Relaxed structures: AgZnIn2

Biaxial strain was applied to AgZnIn2 in the (0001) plane. Positive strain is tensile. The atoms and the rest of the lattice relaxed, so that the only stress is the imposed one.

AgZnIn2 (R-3m), unstable to distortion according to a learned potential, relaxed in PBEsol:
{"group": "R-3m", "cell": {"a": 3.248, "c": 26.307}, "sites": [["Ag", "3a", 0, 0, 0], ["In", "6c", 0, 0, 0.2494], ["Zn", "3b", 0, 0, 0.5]]}

AgZnIn2 (R-3m), unstable to distortion according to a learned potential, relaxed in r2SCAN+rVV10+SOC:
{"group": "R-3m", "cell": {"a": 3.255, "c": 26.354}, "sites": [["Ag", "3a", 0, 0, 0], ["In", "6c", 0, 0, 0.249], ["Zn", "3b", 0, 0, 0.5]]}

AgZnIn2 (R-3m), unstable to distortion according to a learned potential, relaxed in HSE06:
{"group": "R-3m", "cell": {"a": 3.271, "c": 27.114}, "sites": [["Ag", "3a", 0, 0, 0], ["In", "6c", 0, 0, 0.249], ["Zn", "3b", 0, 0, 0.5]]}

AgZnIn2 (R-3m), -2.4% biaxial strain in the (0001) plane, relaxed in r2SCAN:
{"group": "R-3m", "cell": {"a": 3.208, "c": 26.962}, "sites": [["Ag", "3a", 0, 0, 0], ["In", "6c", 0, 0, 0.2489], ["Zn", "3b", 0, 0, 0.5]]}

AgZnIn2 (R-3m), -2.4% biaxial strain in the (0001) plane, relaxed in PBEsol:
{"group": "R-3m", "cell": {"a": 3.171, "c": 26.802}, "sites": [["Ag", "3a", 0, 0, 0], ["In", "6c", 0, 0, 0.2492], ["Zn", "3b", 0, 0, 0.5]]}

AgZnIn2 (R-3m), -2.4% biaxial strain in the (0001) plane, relaxed in HSE06:
{"group": "R-3m", "cell": {"a": 3.193, "c": 27.408}, "sites": [["Ag", "3a", 0, 0, 0], ["In", "6c", 0, 0, 0.2486], ["Zn", "3b", 0, 0, 0.5]]}

AgZnIn2 (R-3m), -1.2% biaxial strain in the (0001) plane, relaxed in r2SCAN:
{"group": "R-3m", "cell": {"a": 3.248, "c": 26.715}, "sites": [["Ag", "3a", 0, 0, 0], ["In", "6c", 0, 0, 0.249], ["Zn", "3b", 0, 0, 0.5]]}

AgZnIn2 (R-3m), -1.2% biaxial strain in the (0001) plane, relaxed in PBEsol:
{"group": "R-3m", "cell": {"a": 3.21, "c": 26.553}, "sites": [["Ag", "3a", 0, 0, 0], ["In", "6c", 0, 0, 0.2493], ["Zn", "3b", 0, 0, 0.5]]}

AgZnIn2 (R-3m), -1.2% biaxial strain in the (0001) plane, relaxed in HSE06:
{"group": "R-3m", "cell": {"a": 3.232, "c": 27.245}, "sites": [["Ag", "3a", 0, 0, 0], ["In", "6c", 0, 0, 0.2488], ["Zn", "3b", 0, 0, 0.5]]}

AgZnIn2 (R-3m), +1.2% biaxial strain in the (0001) plane, relaxed in r2SCAN:
{"group": "R-3m", "cell": {"a": 3.327, "c": 26.173}, "sites": [["Ag", "3a", 0, 0, 0], ["In", "6c", 0, 0, 0.249], ["Zn", "3b", 0, 0, 0.5]]}

AgZnIn2 (R-3m), +1.2% biaxial strain in the (0001) plane, relaxed in PBEsol:
{"group": "R-3m", "cell": {"a": 3.288, "c": 26.026}, "sites": [["Ag", "3a", 0, 0, 0], ["In", "6c", 0, 0, 0.2494], ["Zn", "3b", 0, 0, 0.5]]}

AgZnIn2 (R-3m), +1.2% biaxial strain in the (0001) plane, relaxed in HSE06:
{"group": "R-3m", "cell": {"a": 3.311, "c": 26.962}, "sites": [["Ag", "3a", 0, 0, 0], ["In", "6c", 0, 0, 0.2493], ["Zn", "3b", 0, 0, 0.5]]}

AgZnIn2 (R-3m), +2.4% biaxial strain in the (0001) plane, relaxed in r2SCAN:
{"group": "R-3m", "cell": {"a": 3.366, "c": 25.891}, "sites": [["Ag", "3a", 0, 0, 0], ["In", "6c", 0, 0, 0.249], ["Zn", "3b", 0, 0, 0.5]]}

AgZnIn2 (R-3m), +2.4% biaxial strain in the (0001) plane, relaxed in PBEsol:
{"group": "R-3m", "cell": {"a": 3.327, "c": 25.742}, "sites": [["Ag", "3a", 0, 0, 0], ["In", "6c", 0, 0, 0.2494], ["Zn", "3b", 0, 0, 0.5]]}

AgZnIn2 (R-3m), +2.4% biaxial strain in the (0001) plane, relaxed in r2SCAN+rVV10+SOC:
{"group": "R-3m", "cell": {"a": 3.333, "c": 25.834}, "sites": [["Ag", "3a", 0, 0, 0], ["In", "6c", 0, 0, 0.2491], ["Zn", "3b", 0, 0, 0.5]]}

AgZnIn2 (R-3m), +2.4% biaxial strain in the (0001) plane, relaxed in HSE06:
{"group": "R-3m", "cell": {"a": 3.35, "c": 26.788}, "sites": [["Ag", "3a", 0, 0, 0], ["In", "6c", 0, 0, 0.2496], ["Zn", "3b", 0, 0, 0.5]]}

AgZnIn2 (R-3m), +2.4% biaxial strain in the (0001) plane, other dimensions held, relaxed in r2SCAN:
{"group": "R-3m", "cell": {"a": 3.366, "c": 26.456}, "sites": [["Ag", "3a", 0, 0, 0], ["In", "6c", 0, 0, 0.2492], ["Zn", "3b", 0, 0, 0.5]]}

AgZnIn2 (R-3m), +2.4% biaxial strain in the (0001) plane, other dimensions held, relaxed in PBEsol:
{"group": "R-3m", "cell": {"a": 3.327, "c": 26.307}, "sites": [["Ag", "3a", 0, 0, 0], ["In", "6c", 0, 0, 0.2497], ["Zn", "3b", 0, 0, 0.5]]}

AgZnIn2 (R-3m), +2.4% biaxial strain in the (0001) plane, other dimensions held, relaxed in HSE06:
{"group": "R-3m", "cell": {"a": 3.35, "c": 27.115}, "sites": [["Ag", "3a", 0, 0, 0], ["In", "6c", 0, 0, 0.2495], ["Zn", "3b", 0, 0, 0.5]]}
